Hf2AlRu3 (P-3m1)

Hf2AlRu3 was built from HfRu (Pm-3m) by replacing 33.3% of the Hf by Al in an ordered pattern.

Method
Structure relaxed by PBEsol in the program VASP. Relaxed separately: the machine-learned potential PET-OMAD-S.

Computing times, on virtual CPUs of a shared server
Method | k-points | One run
PBEsol (VASP) | 9×9×6 | 55 s on 1 CPU
r2SCAN (VASP) | 9×9×6 | 1.9 min on 2 CPUs
PET-OMAD-S | n/a | under 1 s on 1 CPU
One run is the wall time to compute the 6-atom cell from scratch, at fixed geometry with those k-points, plus any analysis of its bands, orbitals and charges, which differs between methods.

The plasma energy is the unscreened one, from the bands' slopes on the Fermi surface, which was sampled on a fine grid of its own, and not on the k-mesh. It is not the plasmon's energy, which is shifted by transitions between bands. Among metals that have been measured, Drude fits to optical data mostly come within 10% of such values for simple and noble metals. They are up to about 40% lower for transition metals and their compounds, and lower still for strongly correlated ones. The mean over directions is a root mean square. Spin-orbit coupling can matter with Hf: in tests on metals with 5d elements, it lowered the plasma energy by 5% typically and 17% at most. The product ρλ of resistivity and mean free path follows from the Fermi surface alone, which was sampled on a fine grid of its own, and not on the k-mesh. It assumes one mean free path λ for all electrons, and gives neither ρ nor λ by itself. The smaller it is, the less resistivity a thin film's or wire's surfaces add. As a guide to real films it is rough: among metals that have been measured, fits to resistivity against thickness match it for some, and are larger for most, at times tenfold. The mean over directions is a harmonic one, and can be far from the value in any one direction: here the values in the basal plane and along c differ by a factor of up to 1.5. Spin-orbit coupling can matter with Hf: in tests on W and Pt, it raised ρλ by 10 to 25%.

Structure
The crystal is trigonal, P-3m1 (No. 164), with a = 4.455 Å, c = 5.364 Å. Its sites are Ru 1b (0, 0, 1/2), 2d (2/3, 1/3, 0.171); Al 1a (0, 0, 0); Hf 2d (1/3, 2/3, 0.320).

Stability
At 0 K, PBEsol finds no imaginary vibration at the zone centre. Its PBEsol energy of mixing from HfRu and AlRu in the Pm-3m structure is −35 meV/atom.

Properties
Formation energy (eV/atom): PBEsol gives −0.775, PET-OMAD-S gives −0.769
Volume per atom (Å³): PBEsol gives 15.36, PET-OMAD-S gives 15.37
Drude plasma energy (mean over directions), in eV: PBEsol gives 4.31
Resistivity times mean free path, ρλ (mean over directions), in 10⁻¹⁶ Ω m²: PBEsol gives 15.9

It has no band gap in PBEsol.